LaPd3Au2 (P6/mmm)

This crystal was derived from SrPd3Au2 (P6/mmm) by replacing Sr by La.

We optimised the atoms and lattice with plane-wave r2SCAN in our DFT code, keeping the symmetry. For comparison we relaxed it with PBEsol (our DFT code).

Computing times, on virtual CPUs of a shared Intel Xeon server
Method | k-points | One run
r2SCAN (our DFT code) | 9×9×9 | 55 s on 1 CPU
PBEsol (our DFT code) | 9×9×9 | 45 s on 1 CPU
SCAN (VASP) | 9×9×9 | not given
MS-B86bl (VASP) | 9×9×9 | not given
HSE06 (our DFT code) | 7×7×7 | 63 s on 6 CPUs
HISS (our DFT code) | 7×7×7 | 69 s on 6 CPUs
One run is the wall time to compute the 6-atom cell from scratch, at fixed geometry with those k-points, plus any analysis of its bands, orbitals and charges, which differs between methods.

The plasma energy is the unscreened one, from the bands' slopes on the Fermi surface, which was sampled on a fine grid of its own, and not on the k-mesh. It is not the plasmon's energy, which is shifted by transitions between bands. Among metals that have been measured, Drude fits to optical data mostly come within 10% of such values for simple and noble metals. They are up to about 40% lower for transition metals and their compounds, and lower still for strongly correlated ones. The mean over directions is a root mean square, and can be far from the value in any one direction: here the values in the basal plane and along c differ by a factor of up to 1.9. Spin-orbit coupling can matter with Au: in tests on metals with 5d elements, it lowered the plasma energy by 5% typically and 17% at most. The product ρλ of resistivity and mean free path follows from the Fermi surface alone, which was sampled on a fine grid of its own, and not on the k-mesh. It assumes one mean free path λ for all electrons, and gives neither ρ nor λ by itself. The smaller it is, the less resistivity a thin film's or wire's surfaces add. As a guide to real films it is rough: among metals that have been measured, fits to resistivity against thickness match it for some, and are larger for most, at times tenfold. The mean over directions is a harmonic one, and can be far from the value in any one direction: here the values in the basal plane and along c differ by a factor of up to 2.3. Spin-orbit coupling can matter with Au: in tests on W and Pt, it raised ρλ by 10 to 25%.

The crystal is hexagonal, P6/mmm (No. 191), with a = 5.498 Å, c = 4.464 Å. Its sites are La 1a (0, 0, 0); Pd 3g (0, 1/2, 1/2); Au 2c (1/3, 2/3, 0).

At 0 K, PBEsol finds a vibration that is very soft or unstable.

Formation energy (eV/atom): r2SCAN gives −0.661, PBEsol gives −0.599
Volume per atom (Å³): r2SCAN gives 19.47, PBEsol gives 18.92
Drude plasma energy (mean over directions), in eV: r2SCAN gives 4.23, PBEsol gives 4.16
Resistivity times mean free path, ρλ (mean over directions), in 10⁻¹⁶ Ω m²: r2SCAN gives 17.4, PBEsol gives 16.5

It has no band gap in r2SCAN. It has none in HSE06 or HISS either.